Relaxed structures: Ag2HgGeSe3Te

Hydrostatic pressure was applied to Ag2HgGeSe3Te. The atoms and the lattice relaxed at each pressure.

Ag2HgGeSe3Te (Cm), relaxed in r2SCAN+SOC (our DFT code):
{"group": "Cm", "cell": {"a": 8.599, "b": 8.42, "c": 7.433, "beta": 124.35}, "sites": [["Ag", "4b", 0.4884, 0.2722, 0.9994], ["Ge", "2a", 0.0251, 0, 0.5211], ["Hg", "2a", 0.0211, 0.5, 0.5116], ["Se", "2a", 0.137, 0, 0.292], ["Se", "4b", 0.1236, 0.2282, 0.7548], ["Te", "2a", 0.1577, 0.5, 0.2498]]}

Ag2HgGeSe3Te (Cm), relaxed in HSE12 (VASP):
{"group": "Cm", "cell": {"a": 8.535, "b": 8.418, "c": 7.48, "beta": 124.0}, "sites": [["Ag", "4b", 0.4964, 0.267, 0.0003], ["Ge", "2a", 0.0233, 0, 0.523], ["Hg", "2a", 0.0088, 0.5, 0.5078], ["Se", "2a", 0.1293, 0, 0.2908], ["Se", "4b", 0.1256, 0.2268, 0.75], ["Te", "2a", 0.1595, 0.5, 0.2606]]}

Ag2HgGeSe3Te (Cm), relaxed in HSE06 (VASP):
{"group": "Cm", "cell": {"a": 8.565, "b": 8.454, "c": 7.48, "beta": 124.11}, "sites": [["Ag", "4b", 0.4958, 0.267, 0.0005], ["Ge", "2a", 0.024, 0, 0.5239], ["Hg", "2a", 0.0087, 0.5, 0.5064], ["Se", "2a", 0.1289, 0, 0.2899], ["Se", "4b", 0.1261, 0.2272, 0.7513], ["Te", "2a", 0.1595, 0.5, 0.2591]]}

Ag2HgGeSe3Te (Cm), relaxed in LDA (CP2K):
{"group": "Cm", "cell": {"a": 8.509, "b": 8.336, "c": 7.257, "beta": 124.86}, "sites": [["Ag", "4b", 0.4891, 0.2711, 0.9977], ["Ge", "2a", 0.0248, 0, 0.5195], ["Hg", "2a", 0.0192, 0.5, 0.516], ["Se", "2a", 0.1348, 0, 0.2843], ["Se", "4b", 0.127, 0.2292, 0.7607], ["Te", "2a", 0.1539, 0.5, 0.2463]]}

Ag2HgGeSe3Te (Cm), at 1 GPa, relaxed in r2SCAN (our DFT code):
{"group": "Cm", "cell": {"a": 8.575, "b": 8.36, "c": 7.351, "beta": 124.39}, "sites": [["Ag", "4b", 0.4802, 0.2764, 0.0001], ["Ge", "2a", 0.0269, 0, 0.5194], ["Hg", "2a", 0.0343, 0.5, 0.5141], ["Se", "2a", 0.1452, 0, 0.2968], ["Se", "4b", 0.1188, 0.2277, 0.7558], ["Te", "2a", 0.1605, 0.5, 0.241]]}

Ag2HgGeSe3Te (Cm), at 1 GPa, relaxed in PBEsol (our DFT code):
{"group": "Cm", "cell": {"a": 8.53, "b": 8.334, "c": 7.238, "beta": 124.81}, "sites": [["Ag", "4b", 0.4811, 0.2739, 0.9999], ["Ge", "2a", 0.027, 0, 0.5185], ["Hg", "2a", 0.033, 0.5, 0.516], ["Se", "2a", 0.1441, 0, 0.2895], ["Se", "4b", 0.1211, 0.2299, 0.7608], ["Te", "2a", 0.1563, 0.5, 0.2373]]}

Ag2HgGeSe3Te (Cm), at 1 GPa, relaxed in r2SCAN+SOC (our DFT code):
{"group": "Cm", "cell": {"a": 8.553, "b": 8.333, "c": 7.362, "beta": 124.24}, "sites": [["Ag", "4b", 0.4805, 0.2769, 0.9996], ["Ge", "2a", 0.0267, 0, 0.5192], ["Hg", "2a", 0.0338, 0.5, 0.5146], ["Se", "2a", 0.1458, 0, 0.2971], ["Se", "4b", 0.1189, 0.2285, 0.7553], ["Te", "2a", 0.1597, 0.5, 0.2422]]}

Ag2HgGeSe3Te (Cm), at 1 GPa, relaxed in HSE12 (VASP):
{"group": "Cm", "cell": {"a": 8.493, "b": 8.344, "c": 7.427, "beta": 123.95}, "sites": [["Ag", "4b", 0.4934, 0.2693, 0.9998], ["Ge", "2a", 0.0234, 0, 0.5218], ["Hg", "2a", 0.0133, 0.5, 0.5097], ["Se", "2a", 0.1325, 0, 0.2921], ["Se", "4b", 0.1246, 0.2272, 0.7512], ["Te", "2a", 0.1595, 0.5, 0.2574]]}

Ag2HgGeSe3Te (Cm), at 1 GPa, relaxed in HSE06 (VASP):
{"group": "Cm", "cell": {"a": 8.517, "b": 8.379, "c": 7.425, "beta": 124.06}, "sites": [["Ag", "4b", 0.4926, 0.2691, 0.0001], ["Ge", "2a", 0.0242, 0, 0.5225], ["Hg", "2a", 0.0137, 0.5, 0.5086], ["Se", "2a", 0.1325, 0, 0.2911], ["Se", "4b", 0.1247, 0.2274, 0.7524], ["Te", "2a", 0.1596, 0.5, 0.2558]]}

Ag2HgGeSe3Te (Cm), at 1 GPa, relaxed in LDA (CP2K):
{"group": "Cm", "cell": {"a": 8.47, "b": 8.261, "c": 7.2, "beta": 124.8}, "sites": [["Ag", "4b", 0.482, 0.2753, 0.9978], ["Ge", "2a", 0.0265, 0, 0.5182], ["Hg", "2a", 0.0307, 0.5, 0.5179], ["Se", "2a", 0.1435, 0, 0.2903], ["Se", "4b", 0.1222, 0.2293, 0.7611], ["Te", "2a", 0.1558, 0.5, 0.2388]]}

Ag2HgGeSe3Te (Cm), at 2 GPa, relaxed in r2SCAN (our DFT code):
{"group": "Cm", "cell": {"a": 8.538, "b": 8.261, "c": 7.271, "beta": 124.33}, "sites": [["Ag", "4b", 0.4701, 0.2823, 0.0011], ["Ge", "2a", 0.029, 0, 0.5168], ["Hg", "2a", 0.0516, 0.5, 0.5183], ["Se", "2a", 0.1565, 0, 0.3036], ["Se", "4b", 0.1122, 0.2282, 0.7556], ["Te", "2a", 0.1631, 0.5, 0.2309]]}

Ag2HgGeSe3Te (Cm), at 2 GPa, relaxed in PBEsol (our DFT code):
{"group": "Cm", "cell": {"a": 8.511, "b": 8.235, "c": 7.141, "beta": 124.92}, "sites": [["Ag", "4b", 0.469, 0.2811, 0.0014], ["Ge", "2a", 0.0293, 0, 0.5151], ["Hg", "2a", 0.0555, 0.5, 0.5219], ["Se", "2a", 0.1588, 0, 0.2991], ["Se", "4b", 0.1123, 0.2303, 0.7605], ["Te", "2a", 0.1586, 0.5, 0.2231]]}

Ag2HgGeSe3Te (Cm), at 2 GPa, relaxed in r2SCAN+SOC (our DFT code):
{"group": "Cm", "cell": {"a": 8.52, "b": 8.238, "c": 7.284, "beta": 124.18}, "sites": [["Ag", "4b", 0.4711, 0.2829, 0.0004], ["Ge", "2a", 0.0285, 0, 0.5167], ["Hg", "2a", 0.0501, 0.5, 0.5186], ["Se", "2a", 0.1565, 0, 0.3036], ["Se", "4b", 0.1128, 0.229, 0.7553], ["Te", "2a", 0.1619, 0.5, 0.2326]]}

Ag2HgGeSe3Te (Cm), at 2 GPa, relaxed in HSE12 (VASP):
{"group": "Cm", "cell": {"a": 8.457, "b": 8.274, "c": 7.367, "beta": 123.85}, "sites": [["Ag", "4b", 0.4883, 0.2722, 0.9997], ["Ge", "2a", 0.0243, 0, 0.5206], ["Hg", "2a", 0.0206, 0.5, 0.5115], ["Se", "2a", 0.1381, 0, 0.2946], ["Se", "4b", 0.1223, 0.2276, 0.7523], ["Te", "2a", 0.1606, 0.5, 0.2523]]}

Ag2HgGeSe3Te (Cm), at 2 GPa, relaxed in HSE06 (VASP):
{"group": "Cm", "cell": {"a": 8.483, "b": 8.303, "c": 7.362, "beta": 123.94}, "sites": [["Ag", "4b", 0.4865, 0.2725, 0], ["Ge", "2a", 0.0253, 0, 0.5208], ["Hg", "2a", 0.0227, 0.5, 0.5111], ["Se", "2a", 0.1393, 0, 0.2942], ["Se", "4b", 0.1218, 0.2278, 0.7535], ["Te", "2a", 0.161, 0.5, 0.2499]]}

Ag2HgGeSe3Te (Cm), at 2 GPa, relaxed in LDA (CP2K):
{"group": "Cm", "cell": {"a": 8.456, "b": 8.169, "c": 7.121, "beta": 125.03}, "sites": [["Ag", "4b", 0.0292, 0.2165, 0.0017], ["Ge", "2a", 0.4721, 0.5, 0.4858], ["Hg", "2a", 0.4467, 0, 0.4754], ["Se", "2a", 0.3416, 0.5, 0.6985], ["Se", "4b", 0.3865, 0.2709, 0.2393], ["Te", "2a", 0.3434, 0, 0.7753]]}

Ag2HgGeSe3Te (Cm), at 3 GPa, relaxed in r2SCAN (our DFT code):
{"group": "Cm", "cell": {"a": 8.51, "b": 8.168, "c": 7.207, "beta": 124.38}, "sites": [["Ag", "4b", 0.4632, 0.2877, 0.0017], ["Ge", "2a", 0.0299, 0, 0.5145], ["Hg", "2a", 0.0647, 0.5, 0.5219], ["Se", "2a", 0.1651, 0, 0.3094], ["Se", "4b", 0.1073, 0.2287, 0.7554], ["Te", "2a", 0.164, 0.5, 0.2229]]}

Ag2HgGeSe3Te (Cm), at 3 GPa, relaxed in PBEsol (our DFT code):
{"group": "Cm", "cell": {"a": 8.54, "b": 8.141, "c": 7.058, "beta": 125.77}, "sites": [["Ag", "4b", 0.0404, 0.2091, 0.9995], ["Ge", "2a", 0.4717, 0.5, 0.4911], ["Hg", "2a", 0.419, 0, 0.4667], ["Se", "2a", 0.3271, 0.5, 0.6875], ["Se", "4b", 0.3958, 0.2698, 0.2405], ["Te", "2a", 0.3449, 0, 0.7916]]}

Ag2HgGeSe3Te (Cm), at 3 GPa, relaxed in r2SCAN+SOC (our DFT code):
{"group": "Cm", "cell": {"a": 8.494, "b": 8.147, "c": 7.214, "beta": 124.23}, "sites": [["Ag", "4b", 0.4634, 0.2884, 0.0011], ["Ge", "2a", 0.0296, 0, 0.5141], ["Hg", "2a", 0.0645, 0.5, 0.5228], ["Se", "2a", 0.1656, 0, 0.3095], ["Se", "4b", 0.1075, 0.2294, 0.7551], ["Te", "2a", 0.1632, 0.5, 0.2242]]}

Ag2HgGeSe3Te (Cm), at 3 GPa, relaxed in HSE12 (VASP):
{"group": "Cm", "cell": {"a": 8.422, "b": 8.208, "c": 7.297, "beta": 123.74}, "sites": [["Ag", "4b", 0.4814, 0.2759, 0.0003], ["Ge", "2a", 0.0263, 0, 0.5197], ["Hg", "2a", 0.0305, 0.5, 0.5129], ["Se", "2a", 0.1456, 0, 0.2982], ["Se", "4b", 0.1184, 0.2282, 0.753], ["Te", "2a", 0.1628, 0.5, 0.2454]]}

Ag2HgGeSe3Te (Cm), at 3 GPa, relaxed in HSE06 (VASP):
{"group": "Cm", "cell": {"a": 8.451, "b": 8.228, "c": 7.287, "beta": 123.83}, "sites": [["Ag", "4b", 0.4786, 0.2767, 0.0008], ["Ge", "2a", 0.0274, 0, 0.5195], ["Hg", "2a", 0.0346, 0.5, 0.513], ["Se", "2a", 0.148, 0, 0.2985], ["Se", "4b", 0.1171, 0.2284, 0.7542], ["Te", "2a", 0.1635, 0.5, 0.2419]]}

Ag2HgGeSe3Te (Cm), at 3 GPa, relaxed in LDA (CP2K):
{"group": "Cm", "cell": {"a": 8.598, "b": 8.105, "c": 7.011, "beta": 127.56}, "sites": [["Ag", "4b", 0.0421, 0.1995, 0.0068], ["Ge", "2a", 0.4783, 0.5, 0.5006], ["Hg", "2a", 0.3984, 0, 0.4466], ["Se", "2a", 0.319, 0.5, 0.6713], ["Se", "4b", 0.399, 0.2731, 0.2421], ["Te", "2a", 0.3572, 0, 0.8008]]}

Ag2HgGeSe3Te (Cm), at 4 GPa, relaxed in r2SCAN (our DFT code):
{"group": "Cm", "cell": {"a": 8.485, "b": 8.092, "c": 7.153, "beta": 124.49}, "sites": [["Ag", "4b", 0.4584, 0.2921, 0.0021], ["Ge", "2a", 0.0305, 0, 0.5128], ["Hg", "2a", 0.0746, 0.5, 0.5247], ["Se", "2a", 0.1718, 0, 0.3142], ["Se", "4b", 0.1036, 0.2292, 0.7552], ["Te", "2a", 0.1641, 0.5, 0.2165]]}

Ag2HgGeSe3Te (Cm), at 4 GPa, relaxed in PBEsol (our DFT code):
{"group": "Cm", "cell": {"a": 8.643, "b": 8.135, "c": 6.957, "beta": 127.81}, "sites": [["Ag", "4b", 0.0457, 0.2007, 0.0024], ["Ge", "2a", 0.4764, 0.5, 0.5007], ["Hg", "2a", 0.3916, 0, 0.4477], ["Se", "2a", 0.3142, 0.5, 0.6702], ["Se", "4b", 0.4026, 0.2709, 0.243], ["Te", "2a", 0.3565, 0, 0.8077]]}

Ag2HgGeSe3Te (Cm), at 4 GPa, relaxed in r2SCAN+SOC (our DFT code):
{"group": "Cm", "cell": {"a": 8.472, "b": 8.07, "c": 7.159, "beta": 124.35}, "sites": [["Ag", "4b", 0.4585, 0.293, 0.0014], ["Ge", "2a", 0.0301, 0, 0.5122], ["Hg", "2a", 0.0744, 0.5, 0.5258], ["Se", "2a", 0.1722, 0, 0.3143], ["Se", "4b", 0.1039, 0.2298, 0.755], ["Te", "2a", 0.1633, 0.5, 0.2179]]}

Ag2HgGeSe3Te (Cm), at 4 GPa, relaxed in HSE12 (VASP):
{"group": "Cm", "cell": {"a": 8.386, "b": 8.129, "c": 7.211, "beta": 123.51}, "sites": [["Ag", "4b", 0.4712, 0.2801, 0.0023], ["Ge", "2a", 0.0302, 0, 0.5193], ["Hg", "2a", 0.0443, 0.5, 0.5136], ["Se", "2a", 0.156, 0, 0.3027], ["Se", "4b", 0.1121, 0.2291, 0.7534], ["Te", "2a", 0.1677, 0.5, 0.2361]]}

Ag2HgGeSe3Te (Cm), at 4 GPa, relaxed in HSE06 (VASP):
{"group": "Cm", "cell": {"a": 8.419, "b": 8.15, "c": 7.198, "beta": 123.68}, "sites": [["Ag", "4b", 0.4691, 0.2809, 0.0029], ["Ge", "2a", 0.0308, 0, 0.5187], ["Hg", "2a", 0.0484, 0.5, 0.5142], ["Se", "2a", 0.1581, 0, 0.3032], ["Se", "4b", 0.1109, 0.2294, 0.7543], ["Te", "2a", 0.1676, 0.5, 0.2323]]}

Ag2HgGeSe3Te (Cm), at 4 GPa, relaxed in LDA (CP2K):
{"group": "Cm", "cell": {"a": 8.621, "b": 8.113, "c": 6.921, "beta": 128.48}, "sites": [["Ag", "4b", 0.0386, 0.1973, 0.9941], ["Ge", "2a", 0.4749, 0, 0.4954], ["Hg", "2a", 0.4473, 0.5, 0.5609], ["Se", "2a", 0.1489, 0, 0.3374], ["Se", "4b", 0.159, 0.2732, 0.7558], ["Te", "2a", 0.0519, 0.5, 0.1895]]}
